Relaxed structures: W2GeSi3

Films of W2GeSi3 with (010) faces were cut to different thicknesses. Each has the bulk's composition, and bare surfaces. Indices refer to the conventional cell of the ordered crystal (Immm). On the tetragonal axes of the simpler crystal in which Si and Ge aren't told apart, (010) is of the type {001}. The in-plane lattice was held at the bulk's, and all atoms relaxed.

W2GeSi3 (Immm), relaxed in PBEsol (Quantum ESPRESSO):
{"group": "Immm", "cell": {"a": 4.565, "b": 7.903, "c": 9.133}, "sites": [["Ge", "4g", 0, 0.3314, 0], ["Si", "4h", 0, 0.3373, 0.5], ["Si", "8l", 0, 0.1638, 0.2526], ["W", "2a", 0, 0, 0], ["W", "2c", 0, 0, 0.5], ["W", "4j", 0, 0.5, 0.254]]}

The (010) surface of W2GeSi3 (Immm), 4.0 Å film, relaxed in r2SCAN (VASP):
12
Lattice="9.1739 0 0 0 4.5856 0 0 0 15.6669" pbc="T T F"
Ge 0 0 6.434
Si 4.587 0 6.622
Si 2.267 2.293 6.631
Si 6.907 2.293 6.631
W 2.356 0 7.833
W 6.818 0 7.833
W 0 2.293 7.833
W 4.587 2.293 7.833
Si 4.587 0 9.045
Si 2.267 2.293 9.036
Si 6.907 2.293 9.036
Ge 0 0 9.232

The (010) surface of W2GeSi3 (Immm), 4.0 Å film, relaxed in PBEsol (Quantum ESPRESSO):
12
Lattice="9.1335 0 0 0 4.5653 0 0 0 15.6669" pbc="T T F"
Ge 0 0 6.423
Si 4.567 0 6.612
Si 2.256 2.283 6.624
Si 6.878 2.283 6.624
W 2.342 0 7.833
W 6.792 0 7.833
W 0 2.283 7.833
W 4.567 2.283 7.833
Si 2.256 2.283 9.043
Si 6.878 2.283 9.043
Si 4.567 0 9.055
Ge 0 0 9.244

The (010) surface of W2GeSi3 (Immm), 7.9 Å film, relaxed in r2SCAN (VASP):
24
Lattice="9.1739 0 0 0 4.5856 0 0 0 19.621" pbc="T T F"
Ge 0 0 6.269
Si 4.587 0 6.574
Si 2.292 2.293 6.747
Si 6.882 2.293 6.747
W 0 2.293 7.847
W 2.333 0 7.892
W 6.84 0 7.892
W 4.587 2.293 7.875
Ge 0 0 9.114
Si 4.587 0 9.13
Si 2.26 2.293 9.191
Si 6.914 2.293 9.191
Si 2.327 0 10.43
Si 6.847 0 10.43
Si 0 2.293 10.491
Ge 4.587 2.293 10.507
W 0 0 11.746
W 2.253 2.293 11.729
W 6.92 2.293 11.729
W 4.587 0 11.774
Si 2.295 0 12.874
Si 6.879 0 12.874
Si 0 2.293 13.047
Ge 4.587 2.293 13.352

The (010) surface of W2GeSi3 (Immm), 7.9 Å film, relaxed in PBEsol (Quantum ESPRESSO):
24
Lattice="9.1335 0 0 0 4.5653 0 0 0 19.621" pbc="T T F"
Ge 0 0 6.255
Si 4.567 0 6.562
Si 2.282 2.283 6.719
Si 6.852 2.283 6.719
W 0 2.283 7.843
W 2.322 0 7.888
W 6.811 0 7.888
W 4.567 2.283 7.872
Ge 0 0 9.109
Si 4.567 0 9.133
Si 2.253 2.283 9.185
Si 6.88 2.283 9.185
Si 2.314 0 10.436
Si 6.82 0 10.436
Si 0 2.283 10.488
Ge 4.567 2.283 10.512
W 0 0 11.749
W 2.244 2.283 11.733
W 6.889 2.283 11.733
W 4.567 0 11.778
Si 2.285 0 12.902
Si 6.848 0 12.902
Si 0 2.283 13.059
Ge 4.567 2.283 13.366

The (010) surface of W2GeSi3 (Immm), 11.9 Å film, relaxed in r2SCAN (VASP):
36
Lattice="9.1739 0 0 0 4.5856 0 0 0 23.5752" pbc="T T F"
Ge 0 0 6.258
Si 4.587 0 6.55
Si 2.285 2.293 6.735
Si 6.889 2.293 6.735
W 4.587 2.293 7.848
W 2.327 0 7.893
W 6.847 0 7.893
W 0 2.293 7.854
Ge 0 0 9.113
Si 4.587 0 9.104
Si 2.256 2.293 9.172
Si 6.918 2.293 9.172
Ge 4.587 2.293 10.441
Si 2.316 0 10.484
Si 6.858 0 10.484
Si 0 2.293 10.495
W 0 0 11.788
W 4.587 0 11.788
W 2.255 2.293 11.788
W 6.919 2.293 11.788
Si 2.316 0 13.091
Si 6.858 0 13.091
Si 0 2.293 13.08
Ge 4.587 2.293 13.134
Si 2.256 2.293 14.403
Si 6.918 2.293 14.403
Ge 0 0 14.463
Si 4.587 0 14.471
W 2.327 0 15.683
W 6.847 0 15.683
W 0 2.293 15.721
W 4.587 2.293 15.727
Si 2.285 2.293 16.84
Si 6.889 2.293 16.84
Si 4.587 0 17.025
Ge 0 0 17.317

The (010) surface of W2GeSi3 (Immm), 11.9 Å film, relaxed in PBEsol (Quantum ESPRESSO):
36
Lattice="9.1335 0 0 0 4.5653 0 0 0 23.5752" pbc="T T F"
Ge 0 0 6.237
Si 4.567 0 6.525
Si 2.278 2.283 6.706
Si 6.855 2.283 6.706
W 0 2.283 7.836
W 4.567 2.283 7.832
W 2.318 0 7.884
W 6.816 0 7.884
Ge 0 0 9.104
Si 4.567 0 9.1
Si 2.247 2.283 9.163
Si 6.887 2.283 9.163
Ge 4.567 2.283 10.438
Si 2.305 0 10.474
Si 6.828 0 10.474
Si 0 2.283 10.487
W 0 0 11.788
W 4.567 0 11.788
W 2.244 2.283 11.788
W 6.89 2.283 11.788
Si 2.305 0 13.101
Si 6.828 0 13.101
Si 0 2.283 13.088
Ge 4.567 2.283 13.138
Si 2.247 2.283 14.412
Si 6.887 2.283 14.412
Ge 0 0 14.471
Si 4.567 0 14.475
W 2.318 0 15.692
W 6.816 0 15.692
W 0 2.283 15.739
W 4.567 2.283 15.743
Si 2.278 2.283 16.87
Si 6.855 2.283 16.87
Si 4.567 0 17.051
Ge 0 0 17.339
